Tetragonal MgLaAgSi2 from first principles

The starting structure is a calculated one from the Open Quantum Materials Database.

How was it computed?
Structure relaxed by r2SCAN in our DFT code. Relaxed separately: PBEsol (VASP) and the machine-learned potential PET-OMAD-S.

Computing times, on virtual CPUs of a shared AMD EPYC server
Method | k-points | One run
r2SCAN (our DFT code) | 9×9×9 | 37 s on 1 CPU
r2SCAN (VASP) | 9×9×9 | not given
PBEsol (VASP) | 9×9×9 | not given
r2SCAN+SOC (our DFT code) | 9×9×9 | 82 s on 1 CPU
OFR2 (VASP) | 9×9×9 | not given
TM (VASP) | 9×9×9 | not given
HSE06 (our DFT code) | 9×9×9 | 44 s on 8 CPUs
PET-OMAD-S | n/a | under 1 s on 1 CPU
One run is the wall time to compute the 5-atom cell from scratch, at fixed geometry with those k-points, plus any analysis of its bands, orbitals and charges, which differs between methods.

The density of states is a broadened average over interpolated bands, and can be 20% or more from the value at the Fermi level itself.

Where are the atoms?
data_MgLaAgSi2
_symmetry_space_group_name_H-M 'I-4m2'
_symmetry_Int_Tables_number 119
_cell_length_a 4.312
_cell_length_b 4.312
_cell_length_c 10.978
_cell_angle_alpha 90
_cell_angle_beta 90
_cell_angle_gamma 90
loop_
_atom_site_label
_atom_site_fract_x
_atom_site_fract_y
_atom_site_fract_z
Mg1 0.5 0 0.25
Si1 0 0 0.3925
Ag1 0 0.5 0.25
La1 0 0 0

What is known of its stability?
At 0 K, PBEsol finds no imaginary vibration at the zone centre.

What does the calculation predict?
Property | r2SCAN | PBEsol | PET-OMAD-S
Formation energy (eV/atom) | −0.509 | −0.522 | −0.519
Volume per atom (Å³) | 20.42 | 19.78 | 19.76
Bulk modulus (GPa) | n/a | 85 | 79
Density of states at E_F (states/eV per atom) | 0.42 | 0.48 | n/a
Shear modulus (GPa) | n/a | 46 | 43
Debye temperature from elasticity (K) | n/a | 356 | 341
Highest phonon at Γ (cm⁻¹) | n/a | 425 | 415

It has no band gap in r2SCAN. It has none in HSE06 either.